Computed properties of TiCu3S4 (P-43m)

The starting structure is a calculated one, made by putting other elements into a structure from the Materials Project or the Crystallography Open Database and relaxing it with the learned potential PET-OMat.

r2SCAN: meta-GGA DFT, gave the structure
PBEsol: plane-wave DFT, relaxed for itself

Computing times, on virtual CPUs of a shared AMD EPYC server
Method | k-points | One run
r2SCAN | 7×7×7 | 42 s on 1 CPU
PBEsol | 7×7×7 | 20 s on 1 CPU
r2SCAN+SOC | 7×7×7 | 65 s on 2 CPUs
HSE06 | 6×6×6 | 38 s on 6 CPUs
HSE12s+SOC | 6×6×6 | 5.3 min on 16 CPUs
One run is the wall time to compute the 8-atom cell from scratch, at fixed geometry with those k-points, plus any analysis of its bands, orbitals and charges, which differs between methods.

The formation energy's elemental references include the S8 molecule. The resistivity is only the part that phonons cause in a perfect, ordered crystal, by the Boltzmann equation with harmonic phonons and no thermal expansion. In tests, half of 74 compounds measured 1.1 to 2 times r2SCAN's value, or 1.2 to 2.1 times PBEsol's, in part from their defects. A quarter measured more, carbides often several times as much, and a few about a third less than was computed. With a mean free path under about 3 nm a real metal's resistivity begins to saturate. That is left out, and may be why PBEsol puts titanium's and vanadium's about 25% high. Vanadium's is 60% high in r2SCAN, which makes its coupling too strong.

{"space_group": "P-43m (No. 215)", "abc_angstrom": [5.445, 5.445, 5.445], "angles": [90, 90, 90], "sites": [["S", "4e", 0.2597, 0.2597, 0.2597], ["Ti", "1b", 0.5, 0.5, 0.5], ["Cu", "3c", 0, 0.5, 0.5]]}

Formation energy (eV/atom): r2SCAN gives −0.768, PBEsol gives −0.665
Volume per atom (Å³): r2SCAN gives 20.17, PBEsol gives 19.34
Resistivity from phonons at 300 K (mean over directions), in μΩ cm: PBEsol gives 133
Bulk modulus (GPa): PBEsol gives 38

It has no band gap in r2SCAN, and the states at the Fermi level are mainly S p and Cu d. It has none in HSE06 or HSE12s+SOC either. The hybrid HSE12s+SOC in a DFT program disagrees on the volume per atom, giving 21.64 Å³.

At 0 K, r2SCAN finds no imaginary vibration in a supercell of 64 atoms.